W2ZrMoS8 (P3m1)

W2ZrMoS8 was derived from W2TiMoTe8 (P3m1; itself made from MoTe2 by substitution) by replacing Te by S, then replacing Ti by Zr.

Method
Structure relaxed by r2SCAN+rVV10 in our DFT code. Relaxed separately: rVV10 (our DFT code).

Computing times, on virtual CPUs of a shared AMD EPYC server
Method | k-points | One run
r2SCAN+rVV10 (our DFT code) | 12×12×2 | 84 s on 1 CPU
r2SCAN+rVV10 (VASP) | 12×12×2 | not given
rVV10 (our DFT code) | 12×12×2 | 60 s on 1 CPU
PBEsol+DMFT (w2dynamics) | 12×12×2 | not given
One run is the wall time to compute the 12-atom cell from scratch, at fixed geometry with those k-points, plus any analysis of its bands, orbitals and charges, which differs between methods. DMFT's k-points and times are for primitive cells, which can have fewer atoms, and one run covers its bands and all the iterations of its loop.

The formation energy's elemental references include the S8 molecule.

Properties
Formation energy (eV/atom): r2SCAN+rVV10 gives −1.101, rVV10 gives −1.002
Volume per atom (Å³): r2SCAN+rVV10 gives 19.07, rVV10 gives 19.54
Bulk modulus (GPa): rVV10 gives 54
Shear modulus (GPa): rVV10 gives 28

It has no band gap in r2SCAN+rVV10. Dynamical mean-field theory (PBEsol+DMFT in w2dynamics; U = 3.2 eV and J = 0.53 eV on Mo d; a static U of 3 eV on S p) describes the paramagnet at 600 K. Such results depend on U and J, and some true Mott insulators stay metals. The paramagnet is a Fermi liquid. It has a mass enhancement of 1.0 and no large unscreened d moment.

Structure
The crystal is trigonal, P3m1 (No. 156), with a = 3.262 Å, c = 24.837 Å. Its sites are Zr 1c (2/3, 1/3, 0.3747); Mo 1b (1/3, 2/3, 0.1228); S 1b (1/3, 2/3, 0.3082), 1c (2/3, 1/3, 0.0613), 1c (2/3, 1/3, 0.1844), 1b (1/3, 2/3, 0.4413), 1b (1/3, 2/3, 0.8135), 1c (2/3, 1/3, 0.5655), 1c (2/3, 1/3, 0.6889), 1b (1/3, 2/3, 0.9369); W 1b (1/3, 2/3, 0.6272), 1c (2/3, 1/3, 0.8752). Zr has 6 S at 2.50 to 2.51 Å; Mo has 6 S at 2.42 to 2.43 Å; W has 6 S at 2.43 Å.